Relaxed structures: MgScZr2

The outermost plane of Mg on both faces of a (110) film of MgScZr2 was replaced by Li, Zn or Cd. The film has 16 atoms in its cell. They relaxed, at the in-plane lattice that an earlier step gave it.

A (110) film of MgScZr2, about 9 Å thick, relaxed in PBEsol:
16
Lattice="9.0586 0 0 0 4.4498 0 0 0 19.675" pbc="T T F"
Mg 6.709 0 6.428
Sc 0.129 2.225 6.402
Zr 4.363 2.225 6.676
Zr 2.298 0 6.816
Sc 8.988 0 8.636
Mg 6.77 2.225 8.632
Zr 4.499 0 8.747
Zr 2.101 2.225 8.777
Zr 2.101 0 10.898
Zr 4.499 2.225 10.928
Mg 6.77 0 11.043
Sc 8.988 2.225 11.039
Zr 2.298 2.225 12.859
Zr 4.363 0 12.999
Mg 6.709 2.225 13.247
Sc 0.129 0 13.273

A (110) film of MgScZr2, about 9 Å thick, relaxed in r2SCAN:
16
Lattice="9.0586 0 0 0 4.4498 0 0 0 19.675" pbc="T T F"
Sc 0.097 2.225 6.314
Mg 6.723 0 6.361
Zr 4.391 2.225 6.556
Zr 2.293 0 6.71
Sc 8.982 0 8.603
Mg 6.764 2.225 8.603
Zr 4.497 0 8.696
Zr 2.111 2.225 8.733
Zr 2.111 0 10.942
Zr 4.497 2.225 10.979
Mg 6.764 0 11.072
Sc 8.982 2.225 11.072
Zr 2.293 2.225 12.965
Zr 4.391 0 13.119
Mg 6.723 2.225 13.314
Sc 0.097 0 13.361

A (110) film of MgScZr2, about 9 Å thick, with Li for the outermost Mg, relaxed in PBEsol:
16
Lattice="9.0586 0 0 0 4.4498 0 0 0 19.8714" pbc="T T F"
Li 6.69 0 6.478
Sc 0.254 2.225 6.492
Zr 4.272 2.225 6.781
Zr 2.298 0 6.951
Sc 8.953 0 8.718
Mg 6.767 2.225 8.656
Zr 4.518 0 8.854
Zr 2.105 2.225 8.906
Zr 2.105 0 10.965
Zr 4.518 2.225 11.018
Mg 6.767 0 11.215
Sc 8.953 2.225 11.153
Zr 2.298 2.225 12.92
Zr 4.272 0 13.09
Sc 0.254 0 13.38
Li 6.69 2.225 13.393

A (110) film of MgScZr2, about 9 Å thick, with Li for the outermost Mg, relaxed in r2SCAN:
16
Lattice="9.0586 0 0 0 4.4498 0 0 0 19.8714" pbc="T T F"
Li 6.716 0 6.417
Sc 0.231 2.225 6.395
Zr 4.292 2.225 6.656
Zr 2.287 0 6.851
Mg 6.758 2.225 8.636
Sc 8.933 0 8.668
Zr 4.52 0 8.796
Zr 2.12 2.225 8.859
Zr 2.12 0 11.012
Zr 4.52 2.225 11.076
Mg 6.758 0 11.235
Sc 8.933 2.225 11.204
Zr 2.287 2.225 13.021
Zr 4.292 0 13.216
Sc 0.231 0 13.476
Li 6.716 2.225 13.455

A (110) film of MgScZr2, about 9 Å thick, with Zn for the outermost Mg, relaxed in PBEsol:
16
Lattice="9.0586 0 0 0 4.4498 0 0 0 19.8714" pbc="T T F"
Sc 8.887 2.225 6.58
Zr 2.315 0 6.793
Zr 4.592 2.225 6.818
Zn 6.71 0 7.058
Sc 9.049 0 8.732
Zr 4.443 0 8.845
Zr 2.13 2.225 8.774
Mg 6.791 2.225 8.843
Mg 6.791 0 11.029
Zr 4.443 2.225 11.026
Zr 2.13 0 11.098
Sc 9.049 2.225 11.139
Zn 6.71 2.225 12.813
Zr 4.592 0 13.054
Zr 2.315 2.225 13.078
Sc 8.887 0 13.291

A (110) film of MgScZr2, about 9 Å thick, with Zn for the outermost Mg, relaxed in r2SCAN:
16
Lattice="9.0586 0 0 0 4.4498 0 0 0 19.8714" pbc="T T F"
Sc 8.824 2.225 6.492
Zr 2.325 0 6.651
Zr 4.664 2.225 6.736
Zn 6.703 0 7.003
Sc 9.051 0 8.681
Zr 2.136 2.225 8.679
Zr 4.419 0 8.81
Mg 6.795 2.225 8.833
Mg 6.795 0 11.039
Zr 4.419 2.225 11.061
Zr 2.136 0 11.193
Sc 9.051 2.225 11.19
Zn 6.703 2.225 12.868
Zr 4.664 0 13.136
Zr 2.325 2.225 13.22
Sc 8.824 0 13.38

A (110) film of MgScZr2, about 9 Å thick, with Cd for the outermost Mg, relaxed in PBEsol:
16
Lattice="9.0586 0 0 0 4.4498 0 0 0 19.8714" pbc="T T F"
Sc 9.019 2.225 6.535
Zr 2.3 0 6.837
Cd 6.745 0 6.796
Zr 4.479 2.225 6.768
Sc 9.037 0 8.744
Zr 4.446 0 8.839
Zr 2.119 2.225 8.82
Mg 6.771 2.225 8.802
Zr 4.446 2.225 11.032
Zr 2.119 0 11.052
Mg 6.771 0 11.07
Sc 9.037 2.225 11.127
Zr 2.3 2.225 13.035
Zr 4.479 0 13.103
Cd 6.745 2.225 13.075
Sc 9.019 0 13.336

A (110) film of MgScZr2, about 9 Å thick, with Cd for the outermost Mg, relaxed in r2SCAN:
16
Lattice="9.0586 0 0 0 4.4498 0 0 0 19.8714" pbc="T T F"
Sc 8.986 2.225 6.44
Zr 2.302 0 6.718
Cd 6.747 0 6.724
Zr 4.523 2.225 6.667
Sc 9.031 0 8.699
Zr 4.437 0 8.796
Zr 2.122 2.225 8.759
Mg 6.768 2.225 8.782
Zr 2.122 0 11.112
Mg 6.768 0 11.089
Zr 4.437 2.225 11.076
Sc 9.031 2.225 11.172
Cd 6.747 2.225 13.148
Zr 4.523 0 13.204
Zr 2.302 2.225 13.154
Sc 8.986 0 13.431
